Relaxed structures: VNbC2

One point defect at a time was put into VNbC2: Nb vacancy; O interstitial. The perfect cell has 28 atoms. Its lattice was held, and the atoms relaxed.

VNbC2 (R-3m), relaxed in r2SCAN (VASP):
{"group": "R-3m", "cell": {"a": 3.069, "c": 14.888}, "sites": [["C", "6c", 0, 0, 0.245], ["Nb", "3a", 0, 0, 0], ["V", "3b", 0, 0, 0.5]]}

A neutral Nb vacancy in VNbC2 (R-3m), 28-atom cell, relaxed in r2SCAN (VASP):
{"group": "R-3", "cell": {"a": 8.121, "c": 14.888}, "sites": [["C", "6c", 0, 0, 0.2439], ["C", "18f", 0.0443, 0.8073, 0.422], ["C", "18f", 0.0479, 0.809, 0.9117], ["Nb", "18f", 0.0547, 0.8087, 0.6696], ["V", "3b", 0, 0, 0.5], ["V", "18f", 0.0589, 0.8278, 0.1614]]}

A neutral O interstitial in VNbC2 (R-3m), 28-atom cell, relaxed in r2SCAN (VASP):
{"group": "R3", "cell": {"a": 8.121, "c": 14.888}, "sites": [["C", "3a", 0, 0, 0.3002], ["C", "3a", 0, 0, 0.8153], ["C", "9b", 0.0496, 0.8073, 0.9914], ["C", "9b", 0.0587, 0.8118, 0.4839], ["C", "9b", 0.1423, 0.4284, 0.3252], ["C", "9b", 0.1439, 0.424, 0.8138], ["Nb", "3a", 0, 0, 0.5738], ["Nb", "9b", 0.0442, 0.8025, 0.2281], ["Nb", "9b", 0.1446, 0.4313, 0.5739], ["O", "3a", 0, 0, 0.3879], ["V", "3a", 0, 0, 0.0695], ["V", "9b", 0.0358, 0.7987, 0.7368], ["V", "9b", 0.1139, 0.4008, 0.0735]]}

A neutral O interstitial in VNbC2 (R-3m), 28-atom cell, relaxed in PBEsol (Quantum ESPRESSO):
{"group": "R3", "cell": {"a": 8.059, "c": 14.767}, "sites": [["C", "3a", 0, 0, 0.3022], ["C", "3a", 0, 0, 0.8145], ["C", "9b", 0.049, 0.8078, 0.9914], ["C", "9b", 0.0574, 0.8113, 0.4832], ["C", "9b", 0.142, 0.4286, 0.3254], ["C", "9b", 0.145, 0.4246, 0.8137], ["Nb", "3a", 0, 0, 0.5741], ["Nb", "9b", 0.0461, 0.8033, 0.229], ["Nb", "9b", 0.1442, 0.4314, 0.5729], ["O", "3a", 0, 0, 0.39], ["V", "3a", 0, 0, 0.0698], ["V", "9b", 0.0378, 0.8001, 0.7366], ["V", "9b", 0.1159, 0.4004, 0.073]]}
